Relaxed structures: Fe2CoPt7Ni4

The amount of Cu in Fe2CoPt7Ni4 was varied, by putting it in place of one Ni atom (site 3 of 4) in cells of 28 and 14 atoms. In each cell the atoms and the lattice relaxed.

Fe2CoPt7Ni4 (P4mm), spin-polarized, relaxed in r2SCAN:
{"group": "P4mm", "cell": {"a": 2.707, "c": 25.547}, "sites": [["Co", "1b", 0.5, 0.5, 0.9328], ["Fe", "1b", 0.5, 0.5, 0.6395], ["Fe", "1b", 0.5, 0.5, 0.7868], ["Ni", "1b", 0.5, 0.5, 0.0753], ["Ni", "1b", 0.5, 0.5, 0.2151], ["Ni", "1b", 0.5, 0.5, 0.3554], ["Ni", "1b", 0.5, 0.5, 0.495], ["Pt", "1a", 0, 0, 0.0042], ["Pt", "1a", 0, 0, 0.1452], ["Pt", "1a", 0, 0, 0.2852], ["Pt", "1a", 0, 0, 0.4253], ["Pt", "1a", 0, 0, 0.5664], ["Pt", "1a", 0, 0, 0.7131], ["Pt", "1a", 0, 0, 0.8607]]}

Fe2CoPt7Ni4 (P4mm), spin-polarized, relaxed in HISS (doubtful):
{"group": "P4mm", "cell": {"a": 2.797, "c": 25.059}, "sites": [["Co", "1b", 0.5, 0.5, 0.9335], ["Fe", "1b", 0.5, 0.5, 0.6389], ["Fe", "1b", 0.5, 0.5, 0.7873], ["Ni", "1b", 0.5, 0.5, 0.0753], ["Ni", "1b", 0.5, 0.5, 0.2151], ["Ni", "1b", 0.5, 0.5, 0.3549], ["Ni", "1b", 0.5, 0.5, 0.4948], ["Pt", "1a", 0, 0, 0.0058], ["Pt", "1a", 0, 0, 0.1452], ["Pt", "1a", 0, 0, 0.285], ["Pt", "1a", 0, 0, 0.4249], ["Pt", "1a", 0, 0, 0.5645], ["Pt", "1a", 0, 0, 0.7133], ["Pt", "1a", 0, 0, 0.8614]]}

Cu substituting for Ni (site 3 of 4) in Fe2CoPt7Ni4 (P4mm), 12.5% Cu, spin-polarized, relaxed in PBEsol:
28
Lattice="-2.6809 2.6809 0 -2.6809 -2.6809 0 2.6809 0 25.4289" pbc="T T T"
Pt -2.681 0 0.058
Pt 0 0 0.058
Ni -1.34 -1.34 1.879
Ni -1.34 1.34 1.878
Pt -2.681 0 3.666
Pt 0 0 3.666
Ni -1.34 -1.34 5.446
Ni -1.34 1.34 5.447
Pt -2.681 0 7.226
Pt 0 0 7.226
Cu -1.34 -1.34 9.039
Ni -1.34 1.34 9.043
Pt -2.681 0 10.852
Pt 0 0 10.852
Ni -1.34 -1.34 12.628
Ni -1.34 1.34 12.626
Pt -2.681 0 14.456
Pt 0 0 14.456
Fe -1.34 -1.34 16.292
Fe -1.34 1.34 16.288
Pt -2.681 0 18.154
Pt 0 0 18.154
Fe -1.34 -1.34 20.012
Fe -1.34 1.34 20.012
Pt -2.681 0 21.875
Pt 0 0 21.875
Co -1.34 -1.34 23.706
Co -1.34 1.34 23.707

Cu substituting for Ni (site 3 of 4) in Fe2CoPt7Ni4 (P4mm), 12.5% Cu, spin-polarized, relaxed in r2SCAN:
28
Lattice="-2.7112 2.7112 0 -2.7112 -2.7112 0 2.7112 0 25.5264" pbc="T T T"
Pt -2.711 0 0.104
Pt 0 0 0.104
Ni -1.356 -1.356 1.914
Ni -1.356 1.356 1.916
Pt -2.711 0 3.702
Pt 0 0 3.702
Ni -1.356 -1.356 5.48
Ni -1.356 1.356 5.474
Pt -2.711 0 7.253
Pt 0 0 7.253
Cu -1.356 -1.356 9.065
Ni -1.356 1.356 9.068
Pt -2.711 0 10.877
Pt 0 0 10.877
Ni -1.356 -1.356 12.644
Ni -1.356 1.356 12.648
Pt -2.711 0 14.465
Pt 0 0 14.465
Fe -1.356 -1.356 16.338
Fe -1.356 1.356 16.333
Pt -2.711 0 18.211
Pt 0 0 18.211
Fe -1.356 -1.356 20.088
Fe -1.356 1.356 20.088
Pt -2.711 0 21.971
Pt 0 0 21.971
Co -1.356 -1.356 23.81
Co -1.356 1.356 23.812

Cu substituting for Ni (site 3 of 4) in Fe2CoPt7Ni4 (P4mm), 25% Cu, spin-polarized, relaxed in PBEsol:
14
Lattice="2.6815 0 0 0 2.6815 0 0 0 25.4754" pbc="T T T"
Pt 0 0 0.053
Ni 1.341 1.341 1.873
Pt 0 0 3.661
Ni 1.341 1.341 5.438
Pt 0 0 7.209
Cu 1.341 1.341 9.056
Pt 0 0 10.901
Ni 1.341 1.341 12.667
Pt 0 0 14.493
Fe 1.341 1.341 16.33
Pt 0 0 18.195
Fe 1.341 1.341 20.053
Pt 0 0 21.915
Co 1.341 1.341 23.747

Cu substituting for Ni (site 3 of 4) in Fe2CoPt7Ni4 (P4mm), 25% Cu, spin-polarized, relaxed in r2SCAN:
14
Lattice="2.7123 0 0 0 2.7123 0 0 0 25.5664" pbc="T T T"
Pt 0 0 0.096
Ni 1.356 1.356 1.909
Pt 0 0 3.696
Ni 1.356 1.356 5.475
Pt 0 0 7.239
Cu 1.356 1.356 9.079
Pt 0 0 10.92
Ni 1.356 1.356 12.675
Pt 0 0 14.499
Fe 1.356 1.356 16.369
Pt 0 0 18.246
Fe 1.356 1.356 20.124
Pt 0 0 22.006
Co 1.356 1.356 23.847

Cu substituting for Ni (site 3 of 4) in Fe2CoPt7Ni4 (P4mm), 25% Cu, spin-polarized, relaxed in HISS (doubtful):
14
Lattice="2.8075 0 0 0 2.8075 0 0 0 24.8795" pbc="T T T"
Pt 0 0 0.151
Ni 1.404 1.404 1.885
Pt 0 0 3.618
Ni 1.404 1.404 5.372
Pt 0 0 7.085
Cu 1.404 1.404 8.835
Pt 0 0 10.587
Ni 1.404 1.404 12.294
Pt 0 0 14.03
Fe 1.404 1.404 15.88
Pt 0 0 17.737
Fe 1.404 1.404 19.581
Pt 0 0 21.431
Co 1.404 1.404 23.23

Cu substituting for Ni (site 3 of 4) in Fe2CoPt7Ni4 (P4mm), 25% Cu, spin-polarized, relaxed in HSE06 (doubtful):
14
Lattice="2.7658 0 0 0 2.7658 0 0 0 25.3757" pbc="T T T"
Pt 0 0 0.121
Ni 1.383 1.383 1.898
Pt 0 0 3.673
Ni 1.383 1.383 5.467
Pt 0 0 7.224
Cu 1.383 1.383 9.027
Pt 0 0 10.83
Ni 1.383 1.383 12.581
Pt 0 0 14.385
Fe 1.383 1.383 16.243
Pt 0 0 18.116
Fe 1.383 1.383 19.957
Pt 0 0 21.775
Co 1.383 1.383 23.644
